Li4GeS3O (Cmc21)

Li4GeS3O was built from Li4GeO4 (Cmcm) by replacing 75% of the O by S in an ordered pattern.

PBE: plane-wave DFT (VASP), gave the structure
HSE06@PBE: hybrid DFT (GPAW), at the PBE geometry
SevenNet-0+D3(BJ): machine-learned potential, relaxed for itself

Computing times, on virtual CPUs of a shared server
Method | k-points | One run
PBE (VASP) | 4×4×3 | not given
rSCAN (VASP) | 4×4×3 | not given
HSE06@PBE (GPAW) | 2×2×2 | 2.2 min on 4 CPUs
SevenNet-0+D3(BJ) | n/a | under 1 s on 1 CPU
One run is the wall time to compute the 18-atom cell from scratch, at fixed geometry with those k-points, plus any analysis of its bands, orbitals and charges, which differs between methods.

The formation energy's elemental references include the S8 molecule.

The crystal is orthorhombic (Cmc21). Its primitive cell in extended XYZ format, in Å:
18
Lattice="4.7513 -4.3918 0 4.7513 4.3918 0 0 0 7.1215" pbc="T T T"
Li 6.069 -1.936 5.061
Li 3.433 1.936 1.5
Li 8.122 -0.341 7.112
Li 1.38 0.341 3.551
Li 1.38 -0.341 7.112
Li 8.122 0.341 3.551
Li 6.069 1.936 1.5
Li 3.433 -1.936 5.061
S 6.64 -0.415 1.869
S 2.863 0.415 5.43
S 4.751 -2.805 0.153
S 4.751 2.805 3.713
S 2.863 -0.415 1.869
S 6.64 0.415 5.43
O 4.751 -2.542 3.574
O 4.751 2.542 0.013
Ge 4.751 1.584 5.578
Ge 4.751 -1.584 2.018

Ge has 1 O at 1.83 and 3 S at 2.23 Å.

Band gap (eV): PBE gives 1.85, HSE06@PBE gives 2.86
Formation energy (eV/atom): PBE gives −1.235, SevenNet-0+D3(BJ) gives −1.339
Volume per atom (Å³): PBE gives 16.51, SevenNet-0+D3(BJ) gives 15.75
Mean static permittivity: PBE gives 11.1

In PBE the gap is indirect; the valence edge is mainly S p; the conduction edge is mainly Ge s and S p.

At 0 K, PBE finds it unstable, with imaginary vibration at the zone centre (down to 49i cm⁻¹).